Relaxed structures: WMoS4

In WMoS4, every Mo atom was replaced by V or Pt. Each began in the structure of WMoS4, and the atoms and the lattice relaxed within its symmetry.

WPtS4 (R3m), relaxed in PBE+D3(BJ) (VASP):
{"group": "R3m", "cell": {"a": 3.254, "c": 35.27}, "sites": [["Pt", "3a", 0, 0, 0.9986], ["S", "3a", 0, 0, 0.1239], ["S", "3a", 0, 0, 0.2112], ["S", "3a", 0, 0, 0.6241], ["S", "3a", 0, 0, 0.71], ["W", "3a", 0, 0, 0.5009]]}

WVS4 (R3m), held on the lattice of WMoS4, spin-polarized, relaxed in PBE+D3(BJ) (VASP):
{"group": "R3m", "cell": {"a": 3.155, "c": 36.067}, "sites": [["S", "3a", 0, 0, 0.1236], ["S", "3a", 0, 0, 0.2109], ["S", "3a", 0, 0, 0.6258], ["S", "3a", 0, 0, 0.7079], ["V", "3a", 0, 0, 0.0001], ["W", "3a", 0, 0, 0.5005]]}
